Relaxed structures from a DFT study of Pb on La's site in La2O3 (P-3m1)

They can include metastable forms and reference structures, such as a clean host or a free molecule. Learned potentials proposed many of the starting structures, and made any amorphous part.

A periodic cell (La23O36Pb, atomic moments summing to 0.9 μB), relaxed in r2SCAN:
60
Lattice="7.8705 0 -6.1266 -3.9353 6.8161 -6.1266 3.9353 6.8161 6.1266" pbc="T T T"
O 1.937 5.704 -8.31
O 5.938 5.719 -8.337
La 3.947 4.547 -7.646
La 1.946 7.949 -7.592
La 5.921 7.927 -7.588
O 3.941 9.086 -7.601
O 5.83 3.451 -6.236
O 3.963 6.58 -6.057
O 7.875 6.724 -6.107
O -0.073 6.858 -6.103
O 6.094 10.364 -6.062
Pb 7.881 2.264 -4.824
La 3.936 9.086 -4.71
La 3.97 2.246 -4.624
La 5.895 5.636 -4.618
La -1.955 5.715 -4.624
La 2.001 5.655 -4.638
La -0.024 9.113 -4.618
La 7.877 9.123 -4.639
La 5.945 12.505 -4.619
O -0.004 4.545 -3.993
O 5.888 7.949 -4.039
O 1.98 7.966 -4.034
O 3.946 11.342 -4.039
O 6.098 1.238 -3.91
O 7.872 4.323 -3.91
O 3.947 4.493 -3.936
O -2.146 8.061 -3.904
O 7.912 11.39 -3.94
O 3.958 2.221 -2.211
O 0 2.272 -2.22
O 1.966 5.695 -2.215
O 5.944 5.691 -2.179
O 9.792 5.686 -2.21
O -0.002 9.045 -2.178
O 3.938 9.083 -2.222
O 7.86 9.073 -2.22
O 1.988 12.49 -2.217
La 1.991 7.94 -1.552
La 5.903 7.97 -1.554
La 3.923 11.343 -1.555
La 1.96 1.134 -1.545
La 0.007 4.535 -1.544
La 3.937 4.529 -1.52
La 7.888 4.564 -1.465
La 9.844 7.959 -1.547
La -0.006 11.362 -1.519
O 2.044 3.442 -0.108
O 0.009 13.556 -0.105
O 3.923 6.815 -0.03
O 7.951 6.861 0.022
O 1.979 10.236 -0.033
O 5.911 10.209 -0.037
O 5.695 3.498 0.071
La 1.933 5.665 1.504
La 5.869 5.663 1.49
La 3.938 9.086 1.474
O 1.969 7.939 2.13
O 5.915 7.958 2.131
O 3.888 4.557 2.19

A periodic cell (La23O36Pb, charge +1), relaxed in HSE06:
60
Lattice="7.8705 0 -6.1266 -3.9353 6.8161 -6.1266 3.9353 6.8161 6.1266" pbc="T T T"
O 1.894 5.74 -8.304
O 5.924 5.686 -8.341
La 3.874 4.607 -7.675
La 5.885 7.886 -7.569
La 1.921 8.001 -7.568
O 3.937 9.089 -7.318
O 2.028 3.433 -6.171
O 7.857 0.326 -6.115
O 6.191 3.258 -6.115
O 4.025 6.493 -6.061
O 7.841 6.632 -6.091
O -0.144 6.934 -6.088
O 6.139 10.459 -6.061
Pb 7.871 2.271 -4.879
La 3.937 9.085 -4.672
La 3.994 2.228 -4.609
La 2.044 5.622 -4.628
La 5.958 5.644 -4.608
La -1.962 5.746 -4.608
La -0.057 9.06 -4.607
La 7.889 9.179 -4.629
La 5.907 12.562 -4.606
O -0.004 4.57 -4.054
O 4.019 4.482 -3.951
O 1.988 7.939 -4.026
O 5.906 7.976 -4.026
O 3.917 11.348 -4.026
O 7.879 11.46 -3.951
O 6.198 1.327 -3.854
O 7.891 4.191 -3.855
O -2.279 8.108 -3.857
O 0.001 2.273 -2.349
O 3.932 2.252 -2.214
O 2.001 5.638 -2.2
O 5.994 5.715 -2.178
O 9.825 5.694 -2.217
O -0.014 8.993 -2.181
O 3.936 9.089 -2.154
O 7.891 9.139 -2.201
O 1.914 12.489 -2.199
La 1.935 1.148 -1.587
La 0.007 4.509 -1.585
La 1.997 7.899 -1.557
La 5.935 8.003 -1.558
La 9.867 7.975 -1.587
La 3.876 11.364 -1.558
La 4.021 4.568 -1.548
La -0.021 11.273 -1.549
La 7.94 4.561 -1.443
O 1.696 3.233 0.01
O 3.93 6.751 -0.045
O 8.047 6.882 0.033
O 1.919 10.262 -0.046
O 5.584 3.496 0.065
La 3.935 9.086 1.437
La 1.903 5.65 1.515
La 5.82 5.647 1.502
O 1.95 7.93 2.072
O 5.93 7.943 2.073
O 3.845 4.502 2.174

A periodic cell (La23O36Pb, charge -1), relaxed in HSE06:
60
Lattice="7.8705 0 -6.1266 -3.9353 6.8161 -6.1266 3.9353 6.8161 6.1266" pbc="T T T"
O 1.965 5.671 -8.297
O 5.923 5.692 -8.278
O 3.937 9.088 -8.259
La 1.964 7.932 -7.653
La 5.925 7.958 -7.652
La 3.952 4.525 -7.62
O 5.672 3.514 -6.185
O 0.008 6.786 -6.129
O 3.914 6.803 -6.107
O 5.927 10.21 -6.105
La 3.933 2.275 -4.591
La -1.969 5.675 -4.591
La 1.949 5.691 -4.599
La 5.869 5.661 -4.607
La 0.002 9.128 -4.608
La 3.936 9.087 -4.632
La 7.873 9.064 -4.598
La 5.938 12.475 -4.607
Pb 7.873 2.273 -4.542
O 5.895 7.94 -3.969
O 1.963 7.965 -3.97
O 3.952 11.356 -3.971
O 5.86 1.098 -3.949
O 0 4.53 -3.91
O 3.899 4.543 -3.925
O 7.861 4.602 -3.945
O -1.911 7.931 -3.947
O 7.891 11.327 -3.925
O 3.937 2.251 -2.152
O 1.94 5.709 -2.176
O 5.898 5.688 -2.167
O 7.86 9.05 -2.175
O 0.011 9.089 -2.17
O 3.936 9.088 -2.202
O 2.009 12.505 -2.177
O 0.001 2.271 -2.099
O 9.821 5.69 -2.15
La 1.967 1.125 -1.463
La 0.01 4.547 -1.463
La 3.913 4.541 -1.494
La 7.856 4.558 -1.524
La 5.89 7.949 -1.513
La 1.973 7.965 -1.513
La 9.831 7.958 -1.463
La 0.011 11.381 -1.493
La 3.946 11.35 -1.515
O 2.175 3.558 -0.059
O 0.032 13.375 -0.059
O 5.904 3.433 0.02
O 0.025 6.835 -0.002
O 7.843 6.826 -0.002
O 3.937 6.862 0.008
O 2.007 10.198 0.007
O 5.863 10.202 0.007
La 1.974 5.681 1.536
La 5.924 5.691 1.528
La 3.936 9.087 1.544
O 3.955 4.577 2.201
O 1.98 7.956 2.218
O 5.894 7.959 2.216

A periodic cell (La23O36Pb, net moment 1 μB), relaxed in HSE06:
60
Lattice="7.8705 0 -6.1266 -3.9353 6.8161 -6.1266 3.9353 6.8161 6.1266" pbc="T T T"
O 1.957 5.716 -8.305
O 5.917 5.723 -8.323
O 3.938 9.087 -8.26
La 3.951 4.533 -7.634
La 5.906 7.948 -7.607
La 1.966 7.955 -7.606
O 5.733 3.529 -6.223
O 1.976 3.412 -6.115
O -0.005 6.826 -6.091
O 3.948 6.822 -6.116
O 7.864 6.804 -6.089
O 1.968 10.208 -6.119
O 5.892 10.229 -6.113
La 3.928 2.293 -4.616
La -1.984 5.662 -4.615
La 1.941 5.686 -4.589
La 5.878 5.662 -4.609
La -0.001 9.12 -4.612
La 3.938 9.089 -4.598
La 7.879 9.062 -4.592
La 5.93 12.479 -4.609
Pb 7.87 2.273 -4.433
O 5.99 1.186 -4.001
O 7.872 4.444 -3.999
O 5.894 7.937 -3.957
O -2.054 8.003 -4
O 1.962 7.967 -3.958
O 3.95 11.357 -3.953
O -0.016 4.533 -3.941
O 3.912 4.551 -3.936
O 7.876 11.335 -3.935
O 3.965 2.239 -2.196
O 1.942 5.701 -2.171
O 5.942 5.672 -2.176
O 9.797 5.671 -2.196
O -0.022 9.059 -2.181
O 3.938 9.089 -2.165
O 7.869 9.053 -2.173
O 2.002 12.51 -2.171
O 0.003 2.273 -2.141
La 1.964 1.153 -1.475
La -0.012 4.534 -1.477
La 3.921 4.536 -1.508
La 7.876 4.546 -1.48
La 5.904 7.943 -1.518
La 9.857 7.947 -1.477
La 1.965 7.958 -1.521
La 0.005 11.376 -1.509
La 3.948 11.363 -1.514
O 2.154 3.496 -0.098
O -0.015 13.423 -0.098
O 3.937 6.813 0.01
O 7.887 6.815 0.033
O 1.964 10.227 0.01
La 1.991 5.677 1.512
La 5.923 5.7 1.538
La 3.938 9.086 1.529
O 3.954 4.56 2.188
O 1.985 7.943 2.187
O 5.903 7.968 2.187

A periodic cell (La23O36Pb, charge +1), relaxed in DD-RSH-CAM:
60
Lattice="7.8705 0 -6.1266 -3.9353 6.8161 -6.1266 3.9353 6.8161 6.1266" pbc="T T T"
O 1.885 5.746 -8.302
O 5.922 5.686 -8.343
La 3.864 4.613 -7.684
La 5.885 7.879 -7.572
La 1.916 8.006 -7.574
O 3.937 9.086 -7.287
O 2.034 3.438 -6.174
O 7.852 0.365 -6.106
O 6.228 3.242 -6.106
O 4.035 6.477 -6.062
O 7.842 6.614 -6.09
O -0.158 6.943 -6.091
O 6.148 10.475 -6.063
Pb 7.872 2.271 -4.869
La 3.938 9.089 -4.672
La 3.997 2.235 -4.602
La 2.048 5.615 -4.624
La 5.965 5.642 -4.602
La -1.964 5.752 -4.603
La -0.063 9.054 -4.603
La 7.887 9.187 -4.624
La 5.908 12.566 -4.6
O -0.007 4.573 -4.063
O 1.994 7.936 -4.026
O 5.906 7.981 -4.024
O 3.91 11.348 -4.025
O 7.88 11.464 -3.951
O 4.024 4.485 -3.95
O 6.201 1.337 -3.843
O 7.898 4.182 -3.842
O -2.291 8.108 -3.843
O 0.001 2.273 -2.368
O 3.931 2.253 -2.215
O 2.007 5.636 -2.203
O 6.005 5.72 -2.177
O 9.823 5.693 -2.217
O -0.015 8.983 -2.179
O 3.936 9.088 -2.157
O 7.893 9.142 -2.204
O 1.91 12.486 -2.203
La 1.928 1.15 -1.597
La 0.009 4.503 -1.597
La 4.035 4.572 -1.556
La 2 7.894 -1.564
La 5.939 8.009 -1.563
La 9.873 7.979 -1.597
La -0.025 11.262 -1.559
La 3.871 11.36 -1.563
La 7.945 4.561 -1.445
O 1.663 3.211 0.019
O 3.93 6.746 -0.048
O 8.065 6.891 0.037
O 1.909 10.264 -0.048
O 5.565 3.492 0.063
La 3.937 9.088 1.431
La 1.905 5.645 1.524
La 5.809 5.642 1.501
O 1.948 7.929 2.064
O 5.934 7.943 2.065
O 3.841 4.497 2.175

A periodic cell (La23O36Pb, charge -1), relaxed in DD-RSH-CAM:
60
Lattice="7.8705 0 -6.1266 -3.9353 6.8161 -6.1266 3.9353 6.8161 6.1266" pbc="T T T"
O 1.963 5.676 -8.296
O 5.922 5.692 -8.282
O 3.937 9.088 -8.284
La 1.961 7.932 -7.659
La 5.927 7.957 -7.658
La 3.951 4.522 -7.63
O 5.642 3.531 -6.186
O 0.003 6.788 -6.127
O 3.912 6.809 -6.11
O 5.924 10.207 -6.109
La 3.934 2.278 -4.584
La -1.972 5.675 -4.584
La 1.944 5.692 -4.588
La 5.868 5.66 -4.596
La 0.002 9.129 -4.596
La 3.936 9.088 -4.623
La 7.872 9.06 -4.587
La 5.941 12.475 -4.596
Pb 7.873 2.273 -4.516
O 5.893 7.939 -3.969
O 1.964 7.966 -3.97
O 3.954 11.356 -3.97
O 5.866 1.102 -3.945
O -0.003 4.53 -3.909
O 3.896 4.546 -3.924
O 7.861 4.595 -3.942
O -1.917 7.934 -3.943
O 7.89 11.322 -3.923
O 3.936 2.249 -2.155
O 1.935 5.711 -2.178
O 5.902 5.688 -2.167
O 9.82 5.691 -2.153
O 7.861 9.043 -2.176
O 0.009 9.085 -2.169
O 3.936 9.087 -2.203
O 2.015 12.508 -2.178
O 0 2.272 -2.098
La 1.966 1.127 -1.473
La 0.009 4.547 -1.473
La 3.91 4.542 -1.504
La 7.858 4.561 -1.532
La 5.89 7.947 -1.524
La 1.97 7.965 -1.525
La 9.833 7.958 -1.472
La 3.95 11.349 -1.525
La 0.014 11.384 -1.503
O 2.205 3.576 -0.06
O 0.033 13.342 -0.059
O 5.91 3.432 0.016
O 0.024 6.832 0.001
O 7.846 6.828 0.001
O 3.939 6.865 0.008
O 2.008 10.194 0.007
O 5.86 10.202 0.007
La 1.975 5.678 1.544
La 5.928 5.693 1.539
La 3.937 9.087 1.554
O 3.959 4.578 2.202
O 1.982 7.955 2.219
O 5.895 7.96 2.217

A periodic cell (La23O36Pb, net moment 1 μB), relaxed in DD-RSH-CAM:
60
Lattice="7.8705 0 -6.1266 -3.9353 6.8161 -6.1266 3.9353 6.8161 6.1266" pbc="T T T"
O 1.948 5.723 -8.309
O 5.923 5.727 -8.332
O 3.937 9.09 -8.259
La 3.952 4.535 -7.645
La 5.906 7.943 -7.602
La 1.961 7.955 -7.601
O 5.695 3.559 -6.229
O 1.97 3.413 -6.122
O -0.006 6.833 -6.089
O 3.95 6.825 -6.114
O 7.858 6.799 -6.09
O 1.969 10.205 -6.114
O 5.889 10.231 -6.11
La 3.925 2.303 -4.617
La -1.987 5.655 -4.616
La 1.941 5.682 -4.581
La 5.873 5.663 -4.61
La 0.003 9.12 -4.605
La 3.938 9.087 -4.591
La 7.885 9.059 -4.578
La 5.936 12.479 -4.606
Pb 7.874 2.272 -4.391
O 6.002 1.196 -3.997
O 7.872 4.43 -3.996
O 5.896 7.939 -3.955
O -2.065 8.007 -3.997
O 1.965 7.964 -3.956
O 3.952 11.358 -3.96
O -0.016 4.533 -3.936
O 3.912 4.555 -3.934
O 7.876 11.332 -3.936
O 3.968 2.234 -2.206
O 1.936 5.706 -2.175
O 5.952 5.676 -2.184
O 9.789 5.671 -2.207
O 7.869 9.046 -2.174
O -0.027 9.05 -2.182
O 3.937 9.088 -2.165
O 2.002 12.514 -2.176
O 0.001 2.27 -2.134
La 1.967 1.154 -1.478
La -0.012 4.531 -1.478
La 3.922 4.537 -1.517
La 7.877 4.552 -1.475
La 5.905 7.941 -1.529
La 9.856 7.942 -1.477
La 1.961 7.958 -1.529
La 0 11.378 -1.518
La 3.941 11.366 -1.532
O 2.206 3.512 -0.104
O -0.021 13.374 -0.104
O 3.938 6.816 0.007
O 7.893 6.813 0.039
O 1.962 10.227 0.005
La 1.997 5.674 1.508
La 5.921 5.704 1.548
La 3.935 9.089 1.539
O 3.958 4.56 2.19
O 1.989 7.939 2.192
O 5.902 7.974 2.19
